Relaxed structures: Bi2Ge3O9

In Bi2Ge3O9, one Ge atom in 6 was replaced by B or Fe. All runs used one cell of 28 atoms, in which the atoms and the lattice relaxed.

Bi2Ge3O9 (P63/m), relaxed in HSE06:
{"group": "P6_3/m", "cell": {"a": 7.048, "c": 10.02}, "sites": [["Bi", "4f", "1/3", "2/3", 0.0182], ["Ge", "6h", 0.0719, 0.7829, 0.75], ["O", "6h", 0.0639, 0.8017, 0.25], ["O", "12i", 0.0804, 0.653, 0.6052]]}

B substituting for Ge in Bi2Ge3O9 (P63/m), 1 in 6, spin-polarized, relaxed in HSE06:
28
Lattice="6.885 -0.0458 0 -3.4826 6.1911 0 0 0 9.7223" pbc="T T T"
Bi -0.041 4.049 0.275
O 5.229 2.104 1.02
O 2.593 3.622 0.989
O 2.657 0.574 1.355
B 1.675 0.412 2.431
Ge 5.775 1.237 2.431
O 0.626 1.405 2.431
Ge 3.029 4.486 2.431
O -2.252 5.197 2.431
O 1.8 5.756 2.431
O 2.657 0.574 3.507
O 5.229 2.104 3.841
O 2.593 3.622 3.872
Bi -0.041 4.049 4.586
Bi 3.417 2.034 4.968
O 0.881 2.593 5.841
O -1.783 3.996 5.846
O 0.637 5.639 5.836
O 1.539 0.354 7.292
O 5.666 1.17 7.292
Ge 0.447 1.747 7.292
O 2.861 4.526 7.292
Ge -2.28 4.823 7.292
Ge 1.568 5.701 7.292
O 0.881 2.593 8.743
O -1.783 3.996 8.737
O 0.637 5.639 8.747
Bi 3.417 2.034 9.615

B substituting for Ge in Bi2Ge3O9 (P63/m), 1 in 6, spin-polarized, relaxed in PBEsol:
28
Lattice="6.7404 -0.0387 0 -3.4038 6.0969 0 0 0 9.7325" pbc="T T T"
Bi -0.044 4.042 0.375
O 5.142 2.109 1.009
O 2.464 3.551 0.974
O 2.631 0.479 1.283
B 1.729 0.363 2.433
Ge 5.659 1.223 2.433
O 0.673 1.366 2.433
Ge 2.971 4.365 2.433
O -2.132 5.025 2.433
O 1.727 5.647 2.433
O 2.631 0.479 3.583
O 5.142 2.109 3.858
O 2.464 3.551 3.892
Bi -0.044 4.042 4.492
Bi 3.313 1.964 5.056
O 0.915 2.592 5.825
O -1.757 3.916 5.834
O 0.591 5.634 5.822
O 1.554 0.391 7.299
O 5.493 1.238 7.299
Ge 0.438 1.789 7.299
O 2.781 4.435 7.299
Ge -2.207 4.757 7.299
Ge 1.514 5.644 7.299
O 0.915 2.592 8.774
O -1.757 3.916 8.764
O 0.591 5.634 8.776
Bi 3.313 1.964 9.543

B substituting for Ge in Bi2Ge3O9 (P63/m), 1 in 6, spin-polarized, relaxed in r2SCAN:
28
Lattice="6.8301 -0.0391 0 -3.4492 6.1461 0 0 0 9.632" pbc="T T T"
Bi -0.034 4.039 0.35
O 5.191 2.098 0.995
O 2.551 3.592 0.96
O 2.649 0.549 1.307
B 1.693 0.405 2.408
Ge 5.721 1.225 2.408
O 0.633 1.394 2.408
Ge 3.016 4.43 2.408
O -2.203 5.128 2.408
O 1.774 5.699 2.408
O 2.649 0.549 3.509
O 5.191 2.098 3.821
O 2.551 3.592 3.856
Bi -0.034 4.039 4.466
Bi 3.388 2.016 5.001
O 0.888 2.591 5.768
O -1.767 3.967 5.773
O 0.625 5.625 5.762
O 1.541 0.375 7.224
O 5.594 1.189 7.224
Ge 0.432 1.764 7.224
O 2.841 4.48 7.224
Ge -2.242 4.797 7.224
Ge 1.551 5.66 7.224
O 0.888 2.591 8.68
O -1.767 3.967 8.675
O 0.625 5.625 8.686
Bi 3.388 2.016 9.447

B substituting for Ge in Bi2Ge3O9 (P63/m), 1 in 6, spin-polarized, relaxed in r2SCAN+rVV10:
28
Lattice="6.7834 -0.0345 0 -3.4217 6.1044 0 0 0 9.541" pbc="T T T"
Bi -0.029 4.019 0.398
O 2.529 3.567 0.936
O 5.155 2.09 0.973
O 2.644 0.546 1.281
B 1.696 0.407 2.385
Ge 5.673 1.215 2.385
O 0.632 1.389 2.385
Ge 3.007 4.387 2.385
O -2.166 5.08 2.385
O 1.756 5.649 2.385
O 2.644 0.546 3.49
O 5.155 2.09 3.798
O 2.529 3.567 3.835
Bi -0.029 4.019 4.373
Bi 3.367 2.004 5.003
O 0.883 2.583 5.7
O -1.749 3.939 5.704
O 0.616 5.594 5.692
O 1.537 0.387 7.156
O 5.536 1.193 7.156
Ge 0.417 1.769 7.156
O 2.825 4.436 7.156
Ge -2.213 4.769 7.156
Ge 1.536 5.613 7.156
O 0.883 2.583 8.612
O -1.749 3.939 8.608
O 0.616 5.594 8.619
Bi 3.367 2.004 9.309

Fe substituting for Ge in Bi2Ge3O9 (P63/m), 1 in 6, spin-polarized, relaxed in HSE06:
28
Lattice="7.1202 0.0105 0 -3.5509 6.1053 0 0 0 9.9298" pbc="T T T"
Bi 0.001 4.038 0.205
O 5.324 2.158 1.03
O 2.606 3.519 1.032
O 2.882 0.533 1.109
Fe 1.841 0.494 2.482
Ge 5.839 1.348 2.482
O 0.442 1.642 2.482
Ge 3.059 4.378 2.482
O -2.414 4.898 2.482
O 1.928 5.74 2.482
O 2.882 0.533 3.855
O 5.324 2.158 3.935
O 2.606 3.519 3.933
Bi 0.001 4.038 4.76
Bi 3.605 2.105 5.15
O 0.911 2.581 5.999
O -1.772 3.97 5.992
O 0.797 5.577 6.005
O 1.605 0.368 7.447
O 5.942 1.18 7.447
Ge 0.483 1.732 7.447
O 3.08 4.481 7.447
Ge -2.293 4.762 7.447
Ge 1.752 5.633 7.447
O 0.911 2.581 8.896
O -1.772 3.97 8.902
O 0.797 5.577 8.89
Bi 3.605 2.105 9.745

Fe substituting for Ge in Bi2Ge3O9 (P63/m), 1 in 6, spin-polarized, relaxed in PBEsol:
28
Lattice="6.996 0.0047 0 -3.4938 6.0122 0 0 0 9.9021" pbc="T T T"
Bi 0.004 3.986 0.307
O 5.248 2.158 1.004
O 2.496 3.443 1.007
O 2.88 0.467 1.104
Fe 1.837 0.5 2.476
Ge 5.698 1.325 2.476
O 0.449 1.638 2.476
Ge 3.001 4.262 2.476
O -2.333 4.789 2.476
O 1.833 5.617 2.476
O 2.88 0.467 3.847
O 5.248 2.158 3.947
O 2.496 3.443 3.944
Bi 0.004 3.986 4.644
Bi 3.529 2.048 5.233
O 0.958 2.558 5.958
O -1.764 3.869 5.953
O 0.738 5.55 5.964
O 1.635 0.384 7.427
O 5.799 1.216 7.427
Ge 0.484 1.747 7.427
O 3 4.368 7.427
Ge -2.235 4.68 7.427
Ge 1.686 5.549 7.427
O 0.958 2.558 8.895
O -1.764 3.869 8.9
O 0.738 5.55 8.889
Bi 3.529 2.048 9.62

Fe substituting for Ge in Bi2Ge3O9 (P63/m), 1 in 6, spin-polarized, relaxed in r2SCAN:
28
Lattice="7.0588 0.0074 0 -3.5229 6.0602 0 0 0 9.8272" pbc="T T T"
Bi 0.002 4.016 0.285
O 5.277 2.144 0.998
O 2.561 3.477 1.003
O 2.875 0.504 1.079
Fe 1.834 0.51 2.457
Ge 5.757 1.326 2.457
O 0.431 1.645 2.457
Ge 3.041 4.316 2.457
O -2.368 4.844 2.457
O 1.888 5.67 2.457
O 2.875 0.504 3.835
O 5.277 2.144 3.916
O 2.561 3.477 3.911
Bi 0.002 4.016 4.628
Bi 3.566 2.076 5.179
O 0.925 2.572 5.915
O -1.762 3.933 5.911
O 0.775 5.557 5.922
O 1.616 0.386 7.37
O 5.87 1.192 7.37
Ge 0.475 1.745 7.37
O 3.051 4.432 7.37
Ge -2.255 4.734 7.37
Ge 1.723 5.586 7.37
O 0.925 2.572 8.826
O -1.762 3.933 8.83
O 0.775 5.557 8.819
Bi 3.566 2.076 9.562

Fe substituting for Ge in Bi2Ge3O9 (P63/m), 1 in 6, spin-polarized, relaxed in r2SCAN+rVV10:
28
Lattice="7.0029 0.0049 0 -3.4971 6.0208 0 0 0 9.7275" pbc="T T T"
Bi 0 3.99 0.339
O 5.231 2.128 0.971
O 2.539 3.444 0.98
O 2.865 0.497 1.059
Fe 1.823 0.527 2.432
Ge 5.692 1.31 2.432
O 0.42 1.655 2.432
Ge 3.034 4.271 2.432
O -2.322 4.803 2.432
O 1.865 5.613 2.432
O 2.865 0.497 3.805
O 5.231 2.128 3.892
O 2.539 3.444 3.884
Bi 0 3.99 4.525
Bi 3.534 2.059 5.18
O 0.92 2.561 5.838
O -1.749 3.905 5.835
O 0.755 5.522 5.846
O 1.617 0.398 7.296
O 5.803 1.19 7.296
Ge 0.462 1.748 7.296
O 3.026 4.389 7.296
Ge -2.225 4.708 7.296
Ge 1.697 5.537 7.296
O 0.755 5.522 8.745
O 0.92 2.561 8.753
O -1.749 3.905 8.756
Bi 3.534 2.059 9.411
